Relaxed structures: La3YO6

One point defect at a time was put into La3YO6: O vacancy (site 5 of 6); La vacancy (site 1 of 3). The perfect cell has 40 atoms. Its lattice was held, and the atoms relaxed.

La3YO6 (P3m1), relaxed in PBEsol:
{"group": "P3m1", "cell": {"a": 3.846, "c": 11.946}, "sites": [["La", "1a", 0, 0, 0.6265], ["La", "1c", "2/3", "1/3", 0.3727], ["La", "1c", "2/3", "1/3", 0.8889], ["O", "1a", 0, 0, 0.3117], ["O", "1a", 0, 0, 0.8276], ["O", "1b", "1/3", "2/3", 0.0067], ["O", "1b", "1/3", "2/3", 0.493], ["O", "1c", "2/3", "1/3", 0.1663], ["O", "1c", "2/3", "1/3", 0.6794], ["Y", "1a", 0, 0, 0.1271]]}

A neutral O vacancy (site 5 of 6) in La3YO6 (P3m1), 40-atom cell, relaxed in PBEsol:
{"group": "P3m1", "cell": {"a": 7.691, "c": 11.946}, "sites": [["La", "1a", 0, 0, 0.3753], ["La", "1b", "1/3", "2/3", 0.1066], ["La", "1b", "1/3", "2/3", 0.6197], ["La", "3d", 0.0004, 0.5002, 0.3723], ["La", "3d", 0.3318, 0.1659, 0.1121], ["La", "3d", 0.3334, 0.1667, 0.628], ["O", "1a", 0, 0, 0.1748], ["O", "1a", 0, 0, 0.6886], ["O", "1b", "1/3", "2/3", 0.3198], ["O", "1c", "2/3", "1/3", 0.5091], ["O", "1c", "2/3", "1/3", 0.9911], ["O", "3d", 0.0002, 0.5001, 0.1717], ["O", "3d", 0.0058, 0.5029, 0.6911], ["O", "3d", 0.165, 0.3299, 0.5073], ["O", "3d", 0.1653, 0.3307, 0.9931], ["O", "3d", 0.3329, 0.1665, 0.8328], ["O", "3d", 0.3339, 0.1669, 0.3207], ["Y", "1a", 0, 0, 0.8733], ["Y", "3d", 0.5053, 0.0107, 0.8735]]}

A neutral La vacancy (site 1 of 3) in La3YO6 (P3m1), 40-atom cell, spin-polarized, relaxed in PBEsol:
{"group": "P3m1", "cell": {"a": 7.691, "c": 11.946}, "sites": [["La", "1b", "1/3", "2/3", 0.1122], ["La", "1b", "1/3", "2/3", 0.6325], ["La", "3d", 0.3308, 0.1654, 0.6243], ["La", "3d", 0.3409, 0.1705, 0.1173], ["La", "3d", 0.5009, 0.0019, 0.3748], ["O", "1a", 0, 0, 0.072], ["O", "1a", 0, 0, 0.6871], ["O", "1b", "1/3", "2/3", 0.3158], ["O", "1b", "1/3", "2/3", 0.8254], ["O", "1c", "2/3", "1/3", 0.0045], ["O", "1c", "2/3", "1/3", 0.5058], ["O", "3d", 0.1852, 0.3704, 0.5218], ["O", "3d", 0.1913, 0.3825, 0.9884], ["O", "3d", 0.3281, 0.1641, 0.846], ["O", "3d", 0.3441, 0.1721, 0.3152], ["O", "3d", 0.5002, 0.0003, 0.173], ["O", "3d", 0.508, 0.0159, 0.6938], ["Y", "1a", 0, 0, 0.878], ["Y", "3d", 0.0008, 0.5004, 0.8763]]}
